Hexagonal FeCoZn from first principles

FeCoZn was derived from FeCoGa (P63/mmc) by replacing Ga by Si, then replacing Si by Zn.

VASP relaxed the cell in r2SCAN, with PBE PAW potentials (Fe, Co, Zn), a 500 eV cutoff, Gaussian smearing of 0.1 eV. That geometry also served for TM (VASP). A copy was also relaxed with PBEsol (VASP) and the machine-learned potential PET-OMat-S.

Computing times, on virtual CPUs of a shared Intel Xeon server
Method | k-points | One run
r2SCAN (VASP) | 10×10×7 | not given
PBEsol (VASP) | 10×10×7 | not given
TM (VASP) | 10×10×7 | not given
PET-OMat-S | n/a | under 1 s on 1 CPU
PBEsol+DMFT (w2dynamics) | 14×14×10 | 9.7 min on 8 CPUs
One run is the wall time to compute the 6-atom cell from scratch, at fixed geometry with those k-points, plus any analysis of its bands, orbitals and charges, which differs between methods. DMFT's k-points and times are for primitive cells, which can have fewer atoms, and one run covers its bands and all the iterations of its loop.

A machine-learned potential finds that this structure, once disturbed, distorts and gains at least 56 meV per atom. r2SCAN tends to overstate a metal's moments. TM is Tao and Mo's meta-GGA, which comes from an expansion of the density matrix. The density of states is a broadened average over interpolated bands, and can be 20% or more from the value at the Fermi level itself. The spins were started parallel, and another order may lie lower.

The crystal is hexagonal, P63/mmc (No. 194), with a = 4.110 Å, c = 4.893 Å. Its sites are Fe 2a (0, 0, 0); Co 2c (1/3, 2/3, 1/4); Zn 2d (2/3, 1/3, 1/4).

Property | r2SCAN | PBEsol | PET-OMat-S | TM
Formation energy (eV/atom) | 0.093 | 0.077 | 0.061 | n/a
Spin moment per atom (μB) | 1.36 | 1.13 | n/a | 1.24
Volume per atom (Å³) | 11.93 | 11.47 | 12.07 | n/a
Bulk modulus (GPa) | n/a | n/a | 155 | n/a
Density of states at E_F (states/eV per atom) | 0.85 | 0.90 | n/a | 0.88

It has no band gap in r2SCAN, and the states at the Fermi level are mainly Co d and Fe d. Dynamical mean-field theory (PBEsol+DMFT in w2dynamics; U = 7.3 eV and J = 0.88 eV on Co d; U = 6.6 eV and J = 0.82 eV on Fe d) describes the paramagnet at 600 K. Such results depend on U and J. The paramagnet is a bad metal, in which d electrons of Fe scatter too strongly to form quasiparticles, so it has no mass enhancement. It has unscreened d moments of up to 2.3 μB.

At 0 K, PET-OMat-S finds it unstable, with imaginary vibration at the zone centre (down to 111i cm⁻¹). In r2SCAN it is unstable against its elements.